Relaxed structures: CaLa6Te8

One point defect at a time was put into CaLa6Te8: Ca-on-La antisite; Ca interstitial; H interstitial. The perfect cell has 30 atoms. Its lattice was held, and the atoms relaxed.

CaLa6Te8 (started in I4/mmm), relaxed in LDA (CP2K):
{"group": "Fm-3m", "cell": {"a": 12.68}, "sites": [["Ca", "4a", 0, 0, 0], ["La", "24d", 0, 0.25, 0.25], ["Te", "8c", 0.25, 0.25, 0.25], ["Te", "24e", 0, 0, 0.2498]]}

A neutral Ca-on-La antisite in CaLa6Te8 (I4/mmm), 30-atom cell, relaxed in r2SCAN (our DFT code):
{"group": "Pmmm", "cell": {"a": 9.155, "b": 9.155, "c": 12.947}, "sites": [["Ca", "1a", 0, 0, 0], ["Ca", "1e", 0, 0.5, 0], ["Ca", "1h", 0.5, 0.5, 0.5], ["La", "8A", 0.2515, 0.2488, 0.2504], ["La", "1b", 0.5, 0, 0], ["La", "1d", 0.5, 0, 0.5], ["La", "1g", 0, 0.5, 0.5], ["Te", "2q", 0, 0, 0.2492], ["Te", "2r", 0, 0.5, 0.246], ["Te", "2s", 0.5, 0, 0.2493], ["Te", "2t", 0.5, 0.5, 0.2521], ["Te", "4y", 0.2451, 0.25, 0], ["Te", "4z", 0.2511, 0.2524, 0.5]]}

A neutral Ca-on-La antisite in CaLa6Te8 (I4/mmm), 30-atom cell, relaxed in PBEsol (our DFT code):
{"group": "Pmmm", "cell": {"a": 9.008, "b": 9.008, "c": 12.739}, "sites": [["Ca", "1a", 0, 0, 0], ["Ca", "1e", 0, 0.5, 0], ["Ca", "1h", 0.5, 0.5, 0.5], ["La", "8A", 0.2512, 0.2491, 0.2503], ["La", "1b", 0.5, 0, 0], ["La", "1d", 0.5, 0, 0.5], ["La", "1g", 0, 0.5, 0.5], ["Te", "2q", 0, 0, 0.2511], ["Te", "2r", 0, 0.5, 0.2461], ["Te", "2s", 0.5, 0, 0.2494], ["Te", "2t", 0.5, 0.5, 0.2502], ["Te", "4y", 0.2468, 0.2518, 0], ["Te", "4z", 0.2493, 0.2504, 0.5]]}

A neutral Ca-on-La antisite in CaLa6Te8 (I4/mmm), 30-atom cell, relaxed in LDA (CP2K):
{"group": "Pmmm", "cell": {"a": 8.966, "b": 8.966, "c": 12.68}, "sites": [["Ca", "1a", 0, 0, 0], ["Ca", "1e", 0, 0.5, 0], ["Ca", "1h", 0.5, 0.5, 0.5], ["La", "8A", 0.2513, 0.2489, 0.2503], ["La", "1b", 0.5, 0, 0], ["La", "1d", 0.5, 0, 0.5], ["La", "1g", 0, 0.5, 0.5], ["Te", "2q", 0, 0, 0.2509], ["Te", "2r", 0, 0.5, 0.2453], ["Te", "2s", 0.5, 0, 0.2492], ["Te", "2t", 0.5, 0.5, 0.2506], ["Te", "4y", 0.2458, 0.2523, 0], ["Te", "4z", 0.2495, 0.2507, 0.5]]}

A neutral Ca interstitial in CaLa6Te8 (I4/mmm), 30-atom cell, relaxed in r2SCAN (our DFT code):
{"group": "P4/mmm", "cell": {"a": 9.155, "c": 12.947}, "sites": [["Ca", "1a", 0, 0, 0], ["Ca", "1b", 0, 0, 0.5], ["Ca", "1d", 0.5, 0.5, 0.5], ["La", "2e", 0, 0.5, 0.5], ["La", "2f", 0, 0.5, 0], ["La", "8r", 0.2514, 0.2514, 0.2481], ["Te", "2g", 0, 0, 0.2522], ["Te", "2h", 0.5, 0.5, 0.2548], ["Te", "4i", 0, 0.5, 0.2497], ["Te", "4j", 0.2469, 0.2469, 0], ["Te", "4k", 0.2491, 0.2491, 0.5]]}

A neutral Ca interstitial in CaLa6Te8 (I4/mmm), 30-atom cell, relaxed in PBEsol (our DFT code):
{"group": "P4/mmm", "cell": {"a": 9.008, "c": 12.739}, "sites": [["Ca", "1a", 0, 0, 0], ["Ca", "1b", 0, 0, 0.5], ["Ca", "1d", 0.5, 0.5, 0.5], ["La", "2e", 0, 0.5, 0.5], ["La", "2f", 0, 0.5, 0], ["La", "8r", 0.251, 0.251, 0.2485], ["Te", "2g", 0, 0, 0.2516], ["Te", "2h", 0.5, 0.5, 0.2522], ["Te", "4i", 0, 0.5, 0.2498], ["Te", "4j", 0.2492, 0.2492, 0], ["Te", "4k", 0.2493, 0.2493, 0.5]]}

A neutral Ca interstitial in CaLa6Te8 (I4/mmm), 30-atom cell, relaxed in LDA (CP2K):
{"group": "P4/mmm", "cell": {"a": 8.966, "c": 12.68}, "sites": [["Ca", "1a", 0, 0, 0], ["Ca", "1b", 0, 0, 0.5], ["Ca", "1d", 0.5, 0.5, 0.5], ["La", "2e", 0, 0.5, 0.5], ["La", "2f", 0, 0.5, 0], ["La", "8r", 0.2512, 0.2512, 0.2483], ["Te", "2g", 0, 0, 0.2517], ["Te", "2h", 0.5, 0.5, 0.2524], ["Te", "4i", 0, 0.5, 0.2499], ["Te", "4j", 0.249, 0.249, 0], ["Te", "4k", 0.2493, 0.2493, 0.5]]}

A neutral H interstitial in CaLa6Te8 (I4/mmm), 30-atom cell, relaxed in r2SCAN (our DFT code):
31
Lattice="0 6.4733 -6.4733 0 6.4733 6.4733 12.9466 0 0" pbc="T T T"
H 4.586 8.287 -4.62
La 3.353 6.631 -3.373
La 6.228 9.516 -3.391
Te 0.042 6.461 -3.265
Te 9.54 9.645 -3.262
Te 6.544 6.33 -3.183
La 9.749 6.397 -3.244
La 12.788 9.688 -3.22
Te 3.245 3.293 -3.142
Te 2.989 9.843 -3.065
Te 6.544 3.251 -0.104
Te 6.403 9.622 -0.082
Te 3.103 12.828 -0.08
Te 0.042 3.17 0.027
La 9.749 3.19 -0.038
Te 3.255 6.385 -0.05
Ca 6.46 6.424 -0.011
Te 9.685 6.426 -0.008
La 9.649 9.659 0.002
Te 12.88 9.695 0.019
Te 9.686 12.898 -0.009
Ca 12.884 12.909 0.002
La 3.174 9.617 0.079
La 3.353 3.061 0.197
Te 6.403 6.352 3.188
La 9.649 6.436 3.225
La 3.174 6.513 3.183
La 6.498 9.595 3.161
Te 9.707 9.655 3.22
Te 12.88 6.454 3.26
La 12.913 9.689 3.254

A neutral H interstitial in CaLa6Te8 (I4/mmm), 30-atom cell, relaxed in PBEsol (our DFT code):
31
Lattice="0 6.3695 -6.3695 0 6.3695 6.3695 12.7391 0 0" pbc="T T T"
H 4.518 8.142 -4.559
La 3.29 6.513 -3.31
La 6.136 9.374 -3.326
Te 6.438 6.232 -3.151
La 9.594 6.297 -3.194
Te 0.045 6.356 -3.186
Te 9.382 9.49 -3.211
La 12.582 9.533 -3.168
Te 3.195 3.246 -3.086
Te 2.949 9.678 -3.023
Te 6.438 3.181 -0.1
Te 3.18 6.279 -0.052
Te 6.301 9.496 -0.082
Te 3.069 12.623 -0.078
Te 0.045 3.145 0.025
La 9.594 3.137 -0.034
Ca 6.357 6.324 -0.007
Te 9.553 6.321 -0.01
La 9.495 9.504 -0.004
Te 12.674 9.519 0.018
Te 9.502 12.691 -0.01
Ca 12.673 12.704 0.003
La 3.122 9.464 0.08
La 3.29 3.022 0.182
La 3.122 6.411 3.133
La 6.391 9.441 3.11
Te 6.301 6.249 3.165
La 9.495 6.327 3.172
Te 12.674 6.349 3.188
Te 9.555 9.498 3.167
La 12.716 9.533 3.201

A neutral H interstitial in CaLa6Te8 (I4/mmm), 30-atom cell, relaxed in LDA (CP2K):
31
Lattice="0 6.3402 -6.3402 0 6.3402 6.3402 12.6805 0 0" pbc="T T T"
H 4.511 8.096 -4.547
La 3.283 6.495 -3.305
La 6.096 9.323 -3.319
Te 0.051 6.328 -3.172
La 9.558 6.265 -3.177
Te 9.328 9.447 -3.195
La 12.511 9.49 -3.153
Te 3.18 3.238 -3.064
Te 6.413 6.199 -3.126
Te 2.925 9.64 -3.003
Te 6.413 3.176 -0.103
Te 3.169 6.243 -0.059
Te 6.27 9.451 -0.088
Te 3.043 12.56 -0.083
Te 0.051 3.131 0.026
La 9.558 3.125 -0.037
Ca 6.329 6.295 -0.007
Te 9.505 6.295 -0.007
La 9.452 9.462 0.003
Te 12.615 9.48 0.017
Te 9.461 12.635 -0.007
Ca 12.614 12.647 0.004
La 3.107 9.412 0.088
La 3.283 2.997 0.193
Te 6.27 6.214 3.149
La 3.107 6.39 3.11
La 6.366 9.39 3.088
La 9.452 6.305 3.16
Te 12.615 6.319 3.178
Te 9.509 9.457 3.155
La 12.649 9.487 3.185
